Relaxed structures: VO2

The outermost plane of O on both faces of a (100) film of VO2 was replaced by S or Se. The film has 15 atoms in its cell. They relaxed, at the in-plane lattice that an earlier step gave it.

A (100) film of VO2, about 11 Å thick, spin-polarized, relaxed in PBEsol (Quantum ESPRESSO):
15
Lattice="4.5397 0 0 0 2.8064 0 0 0 23.9033" pbc="T T F"
O 2.768 1.403 6.441
V 2.328 0 7.482
O 1.181 1.403 8.197
O 3.53 0 8.745
V 0.004 1.403 9.711
O 0.928 0 10.552
O 3.2 1.403 11.046
V 2.27 0 11.952
O 1.34 1.403 12.857
O 3.611 0 13.352
V 4.536 1.403 14.193
O 1.01 0 15.158
O 3.359 1.403 15.706
V 2.211 0 16.422
O 1.772 1.403 17.463

A (100) film of VO2, about 11 Å thick, with S for the outermost O, spin-polarized, relaxed in PBEsol (Quantum ESPRESSO):
15
Lattice="4.5397 0 0 0 2.8064 0 0 0 24.0388" pbc="T T F"
S 2.922 1.403 5.967
V 2.271 0 7.595
O 1.162 1.403 8.223
O 3.528 0 8.812
V 4.534 1.403 9.788
O 0.949 0 10.597
O 3.214 1.403 11.119
V 2.27 0 12.019
O 1.326 1.403 12.92
O 3.591 0 13.442
V 0.006 1.403 14.251
O 1.011 0 15.227
O 3.378 1.403 15.816
V 2.269 0 16.443
S 1.618 1.403 18.072

A (100) film of VO2, about 11 Å thick, with Se for the outermost O, spin-polarized, relaxed in PBEsol (Quantum ESPRESSO):
15
Lattice="4.5397 0 0 0 2.8064 0 0 0 24.0388" pbc="T T F"
Se 3.049 1.403 5.772
V 2.285 0 7.589
O 1.2 1.403 8.235
O 3.547 0 8.784
V 4.536 1.403 9.796
O 0.95 0 10.602
O 3.21 1.403 11.111
V 2.27 0 12.019
O 1.33 1.403 12.928
O 3.59 0 13.437
V 0.004 1.403 14.243
O 0.992 0 15.255
O 3.339 1.403 15.804
V 2.254 0 16.45
Se 1.491 1.403 18.267
